Relaxed structures: C14H20MnN2O10

In C14H20MnN2O10, every O atom was replaced by S, Se or Te. Each began in the structure of C14H20MnN2O10, and the atoms and the lattice relaxed within its symmetry.

C14H20MnN2O10 (P-1), spin-polarized, relaxed in r2SCAN+D3(BJ) (our DFT code) (doubtful: two programs disagree under rVV10):
{"group": "P-1", "cell": {"a": 5.349, "b": 8.612, "c": 9.92, "alpha": 105.8, "beta": 100.13, "gamma": 103.23}, "sites": [["C", "2i", 0.21, 0.2007, 0.9701], ["C", "2i", 0.2606, 0.1439, 0.7227], ["C", "2i", 0.2702, 0.6082, 0.922], ["C", "2i", 0.3059, 0.2719, 0.1165], ["C", "2i", 0.3733, 0.9995, 0.6599], ["C", "2i", 0.3783, 0.6811, 0.0674], ["C", "2i", 0.4244, 0.6279, 0.8211], ["H", "2i", 0.0063, 0.1244, 0.9184], ["H", "2i", 0.0197, 0.5327, 0.3614], ["H", "2i", 0.0451, 0.1003, 0.6973], ["H", "2i", 0.0643, 0.534, 0.882], ["H", "2i", 0.0772, 0.193, 0.4423], ["H", "2i", 0.1771, 0.252, 0.1865], ["H", "2i", 0.2368, 0.7076, 0.44], ["H", "2i", 0.2706, 0.668, 0.1481], ["H", "2i", 0.3104, 0.1523, 0.3709], ["H", "2i", 0.3146, 0.2376, 0.6694], ["Mn", "1h", 0.5, 0.5, 0.5], ["N", "2i", 0.3649, 0.2244, 0.8787], ["O", "2i", 0.2106, 0.5898, 0.3795], ["O", "2i", 0.2295, 0.8944, 0.5406], ["O", "2i", 0.2452, 0.2452, 0.4231], ["O", "2i", 0.3242, 0.5583, 0.6844], ["O", "2i", 0.406, 0.0005, 0.2737]]}

C14H20MnN2O10 (P-1), spin-polarized, relaxed in rVV10 (our DFT code) (doubtful: two programs disagree under rVV10):
{"group": "P-1", "cell": {"a": 5.385, "b": 8.683, "c": 9.95, "alpha": 105.29, "beta": 100.52, "gamma": 103.18}, "sites": [["C", "2i", 0.2114, 0.2007, 0.9697], ["C", "2i", 0.2618, 0.144, 0.7215], ["C", "2i", 0.2688, 0.6077, 0.922], ["C", "2i", 0.3078, 0.2723, 0.1164], ["C", "2i", 0.3749, 0, 0.6603], ["C", "2i", 0.3766, 0.6805, 0.0677], ["C", "2i", 0.4229, 0.6275, 0.8213], ["H", "2i", 0.0076, 0.1246, 0.9181], ["H", "2i", 0.0198, 0.5343, 0.3605], ["H", "2i", 0.0461, 0.1005, 0.6959], ["H", "2i", 0.063, 0.5333, 0.8817], ["H", "2i", 0.074, 0.1944, 0.4406], ["H", "2i", 0.1793, 0.2525, 0.1866], ["H", "2i", 0.2381, 0.7093, 0.4395], ["H", "2i", 0.2689, 0.6666, 0.1484], ["H", "2i", 0.308, 0.1528, 0.3697], ["H", "2i", 0.3154, 0.2372, 0.6674], ["Mn", "1h", 0.5, 0.5, 0.5], ["N", "2i", 0.3662, 0.2247, 0.878], ["O", "2i", 0.2115, 0.5921, 0.3774], ["O", "2i", 0.2284, 0.8932, 0.5416], ["O", "2i", 0.2425, 0.2463, 0.4204], ["O", "2i", 0.3217, 0.5569, 0.6836], ["O", "2i", 0.4012, 0.9989, 0.2735]]}

C14H20MnN2O10 (P-1), spin-polarized, relaxed in vdW-DF2 (VASP):
{"group": "P-1", "cell": {"a": 5.474, "b": 8.878, "c": 10.102, "alpha": 106.04, "beta": 100.25, "gamma": 103.39}, "sites": [["C", "2i", 0.2146, 0.1992, 0.9688], ["C", "2i", 0.2669, 0.1443, 0.7223], ["C", "2i", 0.2735, 0.6087, 0.921], ["C", "2i", 0.3075, 0.2698, 0.1142], ["C", "2i", 0.3748, 0.9998, 0.6615], ["C", "2i", 0.3776, 0.6807, 0.0654], ["C", "2i", 0.4276, 0.6291, 0.8225], ["H", "2i", 0.0156, 0.1234, 0.9173], ["H", "2i", 0.0212, 0.5334, 0.3629], ["H", "2i", 0.0555, 0.1034, 0.6966], ["H", "2i", 0.0724, 0.5344, 0.8801], ["H", "2i", 0.0794, 0.1965, 0.4404], ["H", "2i", 0.1801, 0.2491, 0.1819], ["H", "2i", 0.2354, 0.706, 0.4407], ["H", "2i", 0.2695, 0.6663, 0.1432], ["H", "2i", 0.3082, 0.1556, 0.3701], ["H", "2i", 0.3246, 0.2356, 0.6712], ["Mn", "1h", 0.5, 0.5, 0.5], ["N", "2i", 0.3687, 0.2245, 0.8789], ["O", "2i", 0.2092, 0.5902, 0.381], ["O", "2i", 0.2288, 0.8937, 0.5434], ["O", "2i", 0.2441, 0.2469, 0.4202], ["O", "2i", 0.3296, 0.5578, 0.6854], ["O", "2i", 0.4055, 0.9999, 0.2724]]}

C14H20MnN2O10 (P-1), spin-polarized, relaxed in HSE06+D3(BJ) (our DFT code):
{"group": "P-1", "cell": {"a": 5.376, "b": 8.891, "c": 9.914, "alpha": 106.79, "beta": 100.17, "gamma": 103.04}, "sites": [["C", "2i", 0.2153, 0.2022, 0.9657], ["C", "2i", 0.2643, 0.1373, 0.7179], ["C", "2i", 0.2712, 0.6076, 0.9261], ["C", "2i", 0.31, 0.276, 0.1126], ["C", "2i", 0.3707, 0.9924, 0.6599], ["C", "2i", 0.379, 0.6832, 0.0719], ["C", "2i", 0.4229, 0.6242, 0.8245], ["H", "2i", 0.0132, 0.1258, 0.9142], ["H", "2i", 0.0182, 0.5312, 0.3611], ["H", "2i", 0.0498, 0.0974, 0.6917], ["H", "2i", 0.0671, 0.5337, 0.8862], ["H", "2i", 0.0809, 0.2008, 0.4357], ["H", "2i", 0.1824, 0.2581, 0.1828], ["H", "2i", 0.2319, 0.701, 0.4443], ["H", "2i", 0.2718, 0.6719, 0.1527], ["H", "2i", 0.3138, 0.1579, 0.3674], ["H", "2i", 0.321, 0.2229, 0.6613], ["Mn", "1h", 0.5, 0.5, 0.5], ["N", "2i", 0.3677, 0.2225, 0.8738], ["O", "2i", 0.2082, 0.5867, 0.383], ["O", "2i", 0.2204, 0.8822, 0.5456], ["O", "2i", 0.2499, 0.2494, 0.4183], ["O", "2i", 0.3237, 0.5529, 0.6879], ["O", "2i", 0.4068, 0.0034, 0.2754]]}

C14H20MnN2O10 (P-1), spin-polarized, relaxed in optB88-vdW (SIESTA):
{"group": "P-1", "cell": {"a": 5.363, "b": 8.31, "c": 9.98, "alpha": 104.02, "beta": 101.16, "gamma": 102.57}, "sites": [["C", "2i", 0.2053, 0.1965, 0.9733], ["C", "2i", 0.2506, 0.1503, 0.7248], ["C", "2i", 0.2655, 0.6071, 0.919], ["C", "2i", 0.306, 0.2663, 0.1216], ["C", "2i", 0.3684, 0.004, 0.6584], ["C", "2i", 0.3793, 0.6777, 0.0661], ["C", "2i", 0.4192, 0.6315, 0.8167], ["H", "2i", 0.0049, 0.8811, 0.079], ["H", "2i", 0.0176, 0.5319, 0.3594], ["H", "2i", 0.03, 0.1038, 0.7006], ["H", "2i", 0.0551, 0.5288, 0.8788], ["H", "2i", 0.0737, 0.1885, 0.4442], ["H", "2i", 0.1751, 0.2443, 0.1934], ["H", "2i", 0.2346, 0.7155, 0.4368], ["H", "2i", 0.274, 0.6596, 0.1498], ["H", "2i", 0.3015, 0.2549, 0.6731], ["H", "2i", 0.3129, 0.1457, 0.3746], ["Mn", "1h", 0.5, 0.5, 0.5], ["N", "2i", 0.3602, 0.2248, 0.881], ["O", "2i", 0.2103, 0.594, 0.3737], ["O", "2i", 0.22, 0.8966, 0.539], ["O", "2i", 0.2451, 0.2438, 0.4248], ["O", "2i", 0.3141, 0.5625, 0.679], ["O", "2i", 0.4001, 0.9951, 0.2788]]}

C14H20MnN2S10 (P-1), spin-polarized, relaxed in rVV10 (our DFT code):
{"group": "P-1", "cell": {"a": 6.451, "b": 9.447, "c": 10.805, "alpha": 70.5, "beta": 77.29, "gamma": 80.29}, "sites": [["C", "2i", 0.2235, 0.6835, 0.1076], ["C", "2i", 0.2629, 0.7529, 0.9717], ["C", "2i", 0.332, 0.0517, 0.286], ["C", "2i", 0.3688, 0.3272, 0.0372], ["C", "2i", 0.3938, 0.6106, 0.1783], ["C", "2i", 0.4, 0.3954, 0.9017], ["C", "2i", 0.4895, 0.1718, 0.2444], ["H", "2i", 0.0126, 0.1619, 0.6974], ["H", "2i", 0.0593, 0.6901, 0.1596], ["H", "2i", 0.1316, 0.7778, 0.5535], ["H", "2i", 0.1366, 0.8151, 0.916], ["H", "2i", 0.2134, 0.3307, 0.1011], ["H", "2i", 0.2617, 0.4533, 0.8567], ["H", "2i", 0.2662, 0.1635, 0.5545], ["H", "2i", 0.2993, 0.5857, 0.6426], ["H", "2i", 0.3583, 0.8831, 0.724], ["H", "2i", 0.4272, 0.2562, 0.2969], ["Mn", "1g", 0, 0.5, 0.5], ["N", "2i", 0.4647, 0.7481, 0.8998], ["S", "2i", 0.0853, 0.6409, 0.6525], ["S", "2i", 0.1916, 0.2414, 0.6464], ["S", "2i", 0.2536, 0.9965, 0.1721], ["S", "2i", 0.2598, 0.9851, 0.4535], ["S", "2i", 0.3676, 0.5367, 0.3501]]}

C14H20MnN2S10 (P-1), spin-polarized, relaxed in HSE06+D3(BJ) (our DFT code):
{"group": "P-1", "cell": {"a": 6.489, "b": 9.416, "c": 10.848, "alpha": 69.48, "beta": 76.37, "gamma": 79.84}, "sites": [["C", "2i", 0.2274, 0.6838, 0.1084], ["C", "2i", 0.2678, 0.7529, 0.9728], ["C", "2i", 0.3332, 0.052, 0.2869], ["C", "2i", 0.3698, 0.3275, 0.0377], ["C", "2i", 0.3952, 0.6104, 0.1782], ["C", "2i", 0.4005, 0.3958, 0.9025], ["C", "2i", 0.4872, 0.1731, 0.243], ["H", "2i", 0.0059, 0.1602, 0.6956], ["H", "2i", 0.0646, 0.6907, 0.161], ["H", "2i", 0.1335, 0.7763, 0.5532], ["H", "2i", 0.143, 0.8152, 0.9175], ["H", "2i", 0.2157, 0.331, 0.1022], ["H", "2i", 0.2594, 0.1625, 0.5528], ["H", "2i", 0.264, 0.4539, 0.8579], ["H", "2i", 0.2992, 0.5817, 0.6409], ["H", "2i", 0.3629, 0.8814, 0.725], ["H", "2i", 0.4233, 0.2573, 0.2941], ["Mn", "1g", 0, 0.5, 0.5], ["N", "2i", 0.4666, 0.7477, 0.9005], ["S", "2i", 0.0882, 0.6374, 0.6504], ["S", "2i", 0.1845, 0.2375, 0.6447], ["S", "2i", 0.2581, 0.9982, 0.175], ["S", "2i", 0.2611, 0.9848, 0.4533], ["S", "2i", 0.3688, 0.5349, 0.3484]]}

C14H20MnN2S10 (P-1), spin-polarized, relaxed in optB88-vdW (SIESTA):
{"group": "P-1", "cell": {"a": 6.358, "b": 9.33, "c": 10.849, "alpha": 70.52, "beta": 77.59, "gamma": 80.23}, "sites": [["C", "2i", 0.2167, 0.6796, 0.1086], ["C", "2i", 0.2544, 0.7489, 0.9705], ["C", "2i", 0.3368, 0.0502, 0.2868], ["C", "2i", 0.3662, 0.3307, 0.0399], ["C", "2i", 0.394, 0.398, 0.9021], ["C", "2i", 0.395, 0.6088, 0.1801], ["C", "2i", 0.4953, 0.1747, 0.2466], ["H", "2i", 0.0003, 0.1607, 0.6979], ["H", "2i", 0.0463, 0.6869, 0.1615], ["H", "2i", 0.1211, 0.8122, 0.9139], ["H", "2i", 0.1352, 0.7794, 0.5491], ["H", "2i", 0.2061, 0.3353, 0.1061], ["H", "2i", 0.2476, 0.4565, 0.8576], ["H", "2i", 0.2595, 0.1596, 0.5524], ["H", "2i", 0.3003, 0.5792, 0.6439], ["H", "2i", 0.3453, 0.881, 0.7217], ["H", "2i", 0.4289, 0.262, 0.3002], ["Mn", "1g", 0, 0.5, 0.5], ["N", "2i", 0.4604, 0.744, 0.8975], ["S", "2i", 0.0794, 0.6407, 0.6522], ["S", "2i", 0.1885, 0.24, 0.6464], ["S", "2i", 0.2598, 0.9826, 0.4551], ["S", "2i", 0.2634, 0.9912, 0.1711], ["S", "2i", 0.3739, 0.541, 0.3525]]}
